Relaxed structures: CaAlSiO4F

In CaAlSiO4F, one Al atom in 6 was replaced by Ni or Ge. All runs used one cell of 48 atoms, in which the atoms and the lattice relaxed.

CaAlSiO4F (C2/c), relaxed in r2SCAN:
{"group": "C2/c", "cell": {"a": 6.445, "b": 8.503, "c": 6.923, "beta": 114.81}, "sites": [["Al", "4a", 0, 0, 0], ["Ca", "4e", 0, 0.3356, 0.75], ["F", "4e", 0, 0.0676, 0.75], ["O", "8f", 0.098, 0.2054, 0.1113], ["O", "8f", 0.1959, 0.4345, 0.4075], ["Si", "4e", 0, 0.3145, 0.25]]}

Ni substituting for Al in CaAlSiO4F (C2/c), 1 in 6, spin-polarized, relaxed in r2SCAN:
{"group": "P-1", "cell": {"a": 7.615, "b": 7.628, "c": 10.58, "alpha": 101.02, "beta": 105.05, "gamma": 111.93}, "sites": [["Al", "1e", 0.5, 0.5, 0], ["Al", "2i", 0.1662, 0.1693, 0.3335], ["Al", "2i", 0.1686, 0.668, 0.8351], ["Ca", "2i", 0.0068, 0.7537, 0.0875], ["Ca", "2i", 0.3306, 0.5819, 0.5837], ["Ca", "2i", 0.3384, 0.0831, 0.7514], ["F", "2i", 0.0689, 0.8168, 0.75], ["F", "2i", 0.2665, 0.5169, 0.9188], ["F", "2i", 0.4003, 0.1638, 0.4155], ["Ni", "1f", 0.5, 0, 0.5], ["O", "2i", 0.0031, 0.8941, 0.3066], ["O", "2i", 0.0637, 0.4678, 0.6653], ["O", "2i", 0.0778, 0.4649, 0.1353], ["O", "2i", 0.1434, 0.2363, 0.5061], ["O", "2i", 0.1912, 0.1012, 0.1609], ["O", "2i", 0.2451, 0.8574, 0.531], ["O", "2i", 0.2723, 0.8665, 0.0055], ["O", "2i", 0.3263, 0.4449, 0.3607], ["O", "2i", 0.3361, 0.2258, 0.9718], ["O", "2i", 0.3832, 0.8008, 0.3189], ["O", "2i", 0.4149, 0.8013, 0.8064], ["O", "2i", 0.4745, 0.5677, 0.1725], ["Si", "2i", 0.0153, 0.7682, 0.4155], ["Si", "2i", 0.3104, 0.561, 0.247], ["Si", "2i", 0.351, 0.1036, 0.0831]]}

Ni substituting for Al in CaAlSiO4F (C2/c), 1 in 6, spin-polarized, relaxed in PBEsol (doubtful):
{"group": "P-1", "cell": {"a": 7.597, "b": 7.643, "c": 10.565, "alpha": 104.69, "beta": 101.04, "gamma": 112.19}, "sites": [["Al", "1e", 0.5, 0.5, 0], ["Al", "2i", 0.1677, 0.1637, 0.3326], ["Al", "2i", 0.3329, 0.8318, 0.165], ["Ca", "2i", 0.0799, 0.3323, 0.0863], ["Ca", "2i", 0.254, 0.0029, 0.5826], ["Ca", "2i", 0.4099, 0.6704, 0.7531], ["F", "2i", 0.0165, 0.2489, 0.4173], ["F", "2i", 0.3201, 0.0672, 0.2483], ["F", "2i", 0.3475, 0.5969, 0.0825], ["Ni", "1g", 0, 0.5, 0.5], ["O", "2i", 0.0286, 0.9404, 0.84], ["O", "2i", 0.0352, 0.9154, 0.3618], ["O", "2i", 0.0568, 0.6684, 0.1348], ["O", "2i", 0.063, 0.4852, 0.679], ["O", "2i", 0.2675, 0.8589, 0.9933], ["O", "2i", 0.276, 0.6655, 0.5303], ["O", "2i", 0.3023, 0.3983, 0.827], ["O", "2i", 0.3024, 0.4115, 0.3043], ["O", "2i", 0.3646, 0.2539, 0.0286], ["O", "2i", 0.3675, 0.268, 0.5031], ["O", "2i", 0.3907, 0.0056, 0.8045], ["O", "2i", 0.3969, 0.8043, 0.336], ["Si", "2i", 0.0616, 0.315, 0.7507], ["Si", "2i", 0.2681, 0.0211, "11/12"], ["Si", "2i", 0.3942, 0.6439, 0.4141]]}

Ni substituting for Al in CaAlSiO4F (C2/c), 1 in 6, spin-polarized, relaxed in r2SCAN+rVV10:
{"group": "P-1", "cell": {"a": 7.588, "b": 7.606, "c": 10.541, "alpha": 100.95, "beta": 105.25, "gamma": 111.79}, "sites": [["Al", "1e", 0.5, 0.5, 0], ["Al", "2i", 0.1662, 0.1692, 0.3334], ["Al", "2i", 0.1686, 0.6679, 0.8351], ["Ca", "2i", 0.0075, 0.7541, 0.0877], ["Ca", "2i", 0.3303, 0.5812, 0.5839], ["Ca", "2i", 0.3388, 0.0836, 0.7513], ["F", "2i", 0.0693, 0.817, 0.7497], ["F", "2i", 0.2658, 0.5165, 0.919], ["F", "2i", 0.4012, 0.164, 0.415], ["Ni", "1f", 0.5, 0, 0.5], ["O", "2i", 0.003, 0.8941, 0.3058], ["O", "2i", 0.0621, 0.4677, 0.6645], ["O", "2i", 0.0773, 0.4641, 0.1345], ["O", "2i", 0.1449, 0.235, 0.5071], ["O", "2i", 0.1898, 0.1021, 0.1599], ["O", "2i", 0.2457, 0.858, 0.5318], ["O", "2i", 0.2742, 0.8664, 0.0063], ["O", "2i", 0.3267, 0.4451, 0.3616], ["O", "2i", 0.336, 0.2257, 0.9709], ["O", "2i", 0.3813, 0.8009, 0.3181], ["O", "2i", 0.4143, 0.8005, 0.8056], ["O", "2i", 0.476, 0.5669, 0.1736], ["Si", "2i", 0.0154, 0.7686, 0.4154], ["Si", "2i", 0.3104, 0.5608, 0.2472], ["Si", "2i", 0.3511, 0.1038, 0.0831]]}

Ni substituting for Al in CaAlSiO4F (C2/c), 1 in 6, spin-polarized, relaxed in HSE06 (doubtful):
{"group": "P-1", "cell": {"a": 7.615, "b": 7.648, "c": 10.582, "alpha": 104.51, "beta": 101.1, "gamma": 112.39}, "sites": [["Al", "1e", 0.5, 0.5, 0], ["Al", "2i", 0.1675, 0.163, 0.3326], ["Al", "2i", 0.3328, 0.8315, 0.1651], ["Ca", "2i", 0.0816, 0.331, 0.0844], ["Ca", "2i", 0.2526, 0.0042, 0.584], ["Ca", "2i", 0.4127, 0.67, 0.7523], ["F", "2i", 0.0186, 0.2494, 0.4167], ["F", "2i", 0.3181, 0.0652, 0.2486], ["F", "2i", 0.3496, 0.5988, 0.0825], ["Ni", "1g", 0, 0.5, 0.5], ["O", "2i", 0.0304, 0.94, 0.839], ["O", "2i", 0.0348, 0.9136, 0.3603], ["O", "2i", 0.0578, 0.668, 0.1372], ["O", "2i", 0.0661, 0.4824, 0.6763], ["O", "2i", 0.2661, 0.8616, 0.9952], ["O", "2i", 0.274, 0.6638, 0.5278], ["O", "2i", 0.3007, 0.3991, 0.8284], ["O", "2i", 0.3024, 0.4125, 0.3057], ["O", "2i", 0.3639, 0.253, 0.0272], ["O", "2i", 0.3692, 0.2675, 0.502], ["O", "2i", 0.3915, 0.006, 0.8065], ["O", "2i", 0.3981, 0.802, 0.3348], ["Si", "2i", 0.062, 0.316, 0.7506], ["Si", "2i", 0.2681, 0.0208, 0.9168], ["Si", "2i", 0.3944, 0.6442, 0.4143]]}

Ge substituting for Al in CaAlSiO4F (C2/c), 1 in 6, spin-polarized, relaxed in r2SCAN:
{"group": "P-1", "cell": {"a": 7.638, "b": 7.667, "c": 10.592, "alpha": 100.9, "beta": 104.94, "gamma": 112.0}, "sites": [["Al", "1e", 0.5, 0.5, 0], ["Al", "2i", 0.1632, 0.1727, 0.3327], ["Al", "2i", 0.1701, 0.6692, 0.8375], ["Ca", "2i", 0.0174, 0.7535, 0.0951], ["Ca", "2i", 0.3362, 0.5762, 0.5907], ["Ca", "2i", 0.3418, 0.0854, 0.7564], ["F", "2i", 0.0709, 0.8156, 0.7496], ["F", "2i", 0.2667, 0.5195, 0.9233], ["F", "2i", 0.4012, 0.1739, 0.4167], ["Ge", "1f", 0.5, 0, 0.5], ["O", "2i", 0.0054, 0.8985, 0.3095], ["O", "2i", 0.0674, 0.4653, 0.67], ["O", "2i", 0.0753, 0.4574, 0.1312], ["O", "2i", 0.1456, 0.2383, 0.5068], ["O", "2i", 0.193, 0.1019, 0.1629], ["O", "2i", 0.2405, 0.8542, 0.5333], ["O", "2i", 0.2738, 0.8698, 0.0058], ["O", "2i", 0.3228, 0.4484, 0.3602], ["O", "2i", 0.3354, 0.2267, 0.9716], ["O", "2i", 0.3728, 0.7973, 0.3067], ["O", "2i", 0.4157, 0.8001, 0.8077], ["O", "2i", 0.4772, 0.5644, 0.1736], ["Si", "2i", 0.0134, 0.7678, 0.4151], ["Si", "2i", 0.3074, 0.5587, 0.243], ["Si", "2i", 0.3503, 0.1052, 0.083]]}

Ge substituting for Al in CaAlSiO4F (C2/c), 1 in 6, spin-polarized, relaxed in PBEsol:
{"group": "P-1", "cell": {"a": 7.646, "b": 7.676, "c": 10.599, "alpha": 101.04, "beta": 104.83, "gamma": 112.08}, "sites": [["Al", "1e", 0.5, 0.5, 0], ["Al", "2i", 0.1632, 0.1725, 0.3325], ["Al", "2i", 0.1701, 0.6689, 0.8373], ["Ca", "2i", 0.0195, 0.754, 0.0956], ["Ca", "2i", 0.3337, 0.5756, 0.5896], ["Ca", "2i", 0.3435, 0.0861, 0.7572], ["F", "2i", 0.0724, 0.8174, 0.7501], ["F", "2i", 0.2647, 0.5173, 0.9227], ["F", "2i", 0.4031, 0.1753, 0.4167], ["Ge", "1f", 0.5, 0, 0.5], ["O", "2i", 0.005, 0.898, 0.3085], ["O", "2i", 0.0665, 0.466, 0.669], ["O", "2i", 0.0745, 0.4567, 0.1302], ["O", "2i", 0.1469, 0.2388, 0.507], ["O", "2i", 0.1916, 0.1006, 0.1624], ["O", "2i", 0.2412, 0.8562, 0.5349], ["O", "2i", 0.2748, 0.8688, 0.0066], ["O", "2i", 0.323, 0.4485, 0.3609], ["O", "2i", 0.3356, 0.2263, 0.9709], ["O", "2i", 0.3723, 0.7983, 0.3061], ["O", "2i", 0.4146, 0.799, 0.8063], ["O", "2i", 0.4785, 0.5653, 0.1739], ["Si", "2i", 0.0138, 0.7685, 0.4153], ["Si", "2i", 0.3071, 0.5583, 0.2429], ["Si", "2i", 0.3509, 0.1056, 0.0832]]}

Ge substituting for Al in CaAlSiO4F (C2/c), 1 in 6, spin-polarized, relaxed in r2SCAN+rVV10:
{"group": "P-1", "cell": {"a": 7.609, "b": 7.642, "c": 10.555, "alpha": 100.82, "beta": 105.14, "gamma": 111.83}, "sites": [["Al", "1e", 0.5, 0.5, 0], ["Al", "2i", 0.1632, 0.1727, 0.3328], ["Al", "2i", 0.1702, 0.6693, 0.8375], ["Ca", "2i", 0.0181, 0.7538, 0.0954], ["Ca", "2i", 0.3365, 0.5753, 0.5913], ["Ca", "2i", 0.342, 0.0857, 0.7562], ["F", "2i", 0.0713, 0.8158, 0.7493], ["F", "2i", 0.2663, 0.5196, 0.9239], ["F", "2i", 0.402, 0.174, 0.4163], ["Ge", "1f", 0.5, 0, 0.5], ["O", "2i", 0.0052, 0.8986, 0.3089], ["O", "2i", 0.0662, 0.4654, 0.6696], ["O", "2i", 0.0749, 0.4565, 0.1305], ["O", "2i", 0.1468, 0.237, 0.5077], ["O", "2i", 0.1917, 0.1028, 0.1622], ["O", "2i", 0.2411, 0.8543, 0.5341], ["O", "2i", 0.2753, 0.8698, 0.0065], ["O", "2i", 0.3231, 0.4489, 0.3614], ["O", "2i", 0.3347, 0.2267, 0.9707], ["O", "2i", 0.3706, 0.7974, 0.3056], ["O", "2i", 0.4153, 0.7996, 0.8071], ["O", "2i", 0.479, 0.5636, 0.175], ["Si", "2i", 0.0135, 0.768, 0.4151], ["Si", "2i", 0.3074, 0.5586, 0.2431], ["Si", "2i", 0.3501, 0.1055, 0.0829]]}

Ge substituting for Al in CaAlSiO4F (C2/c), 1 in 6, spin-polarized, relaxed in HSE06:
{"group": "P-1", "cell": {"a": 7.661, "b": 7.681, "c": 10.612, "alpha": 101.02, "beta": 104.64, "gamma": 112.25}, "sites": [["Al", "1e", 0.5, 0.5, 0], ["Al", "2i", 0.1634, 0.1728, 0.3326], ["Al", "2i", 0.1701, 0.6689, 0.8373], ["Ca", "2i", 0.0159, 0.7534, 0.094], ["Ca", "2i", 0.3363, 0.5765, 0.5905], ["Ca", "2i", 0.3406, 0.0856, 0.756], ["F", "2i", 0.0702, 0.8155, 0.7499], ["F", "2i", 0.267, 0.5194, 0.9226], ["F", "2i", 0.4001, 0.1738, 0.417], ["Ge", "1f", 0.5, 0, 0.5], ["O", "2i", 0.0059, 0.8981, 0.3099], ["O", "2i", 0.0692, 0.4654, 0.6705], ["O", "2i", 0.0758, 0.459, 0.1323], ["O", "2i", 0.1437, 0.2391, 0.5057], ["O", "2i", 0.1944, 0.1011, 0.1635], ["O", "2i", 0.2402, 0.8542, 0.532], ["O", "2i", 0.2717, 0.8697, 0.0049], ["O", "2i", 0.3224, 0.4478, 0.3592], ["O", "2i", 0.3364, 0.2266, 0.9722], ["O", "2i", 0.3764, 0.7973, 0.3085], ["O", "2i", 0.4161, 0.8008, 0.8083], ["O", "2i", 0.4752, 0.5647, 0.1722], ["Si", "2i", 0.0137, 0.7677, 0.4152], ["Si", "2i", 0.3073, 0.5588, 0.2429], ["Si", "2i", 0.3508, 0.1051, 0.083]]}
